Relaxed structures: Zn6S5Se

The amount of P in Zn6S5Se was varied, by putting it in place of one S atom (site 1 of 5) in cells of 36 and 12 atoms. In each cell the atoms and the lattice relaxed.

P substituting for S (site 1 of 5) in Zn6S5Se (P3m1), 6.67% P, spin-polarized, relaxed in PBEsol (GPAW):
{"group": "P31m", "cell": {"a": 6.595, "c": 18.833}, "sites": [["P", "1a", 0, 0, 0.9598], ["S", "1a", 0, 0, 0.289], ["S", "2b", "1/3", "2/3", 0.29], ["S", "2b", "1/3", "2/3", 0.9612], ["S", "3c", 0, 0.3353, 0.1261], ["S", "3c", 0, 0.6655, 0.7954], ["S", "3c", 0, 0.6667, 0.4532], ["Se", "3c", 0, 0.3324, 0.6228], ["Zn", "1a", 0, 0, 0.1647], ["Zn", "1a", 0, 0, 0.8389], ["Zn", "2b", "1/3", "2/3", 0.1665], ["Zn", "2b", "1/3", "2/3", 0.8376], ["Zn", "3c", 0, 0.328, 0.0018], ["Zn", "3c", 0, 0.3333, 0.493], ["Zn", "3c", 0, 0.6653, 0.6741], ["Zn", "3c", 0, 0.6674, 0.3294]]}

P substituting for S (site 1 of 5) in Zn6S5Se (P3m1), 20% P, relaxed in PBEsol (GPAW):
12
Lattice="1.8914 -3.2761 0 -3.7829 0 0 0 0 -19.0834" pbc="T T T"
Zn 0 0 -18.963
S 0 0 -16.637
Zn -1.891 -1.092 -15.861
S -1.891 -1.092 -13.538
Zn 0 -2.184 -12.767
S 0 -2.184 -10.444
Zn 0 0 -9.673
Se 0 0 -7.236
Zn 0 -2.184 -6.249
S 0 -2.184 -3.973
Zn -1.891 -1.092 -3.125
P -1.891 -1.092 -0.806
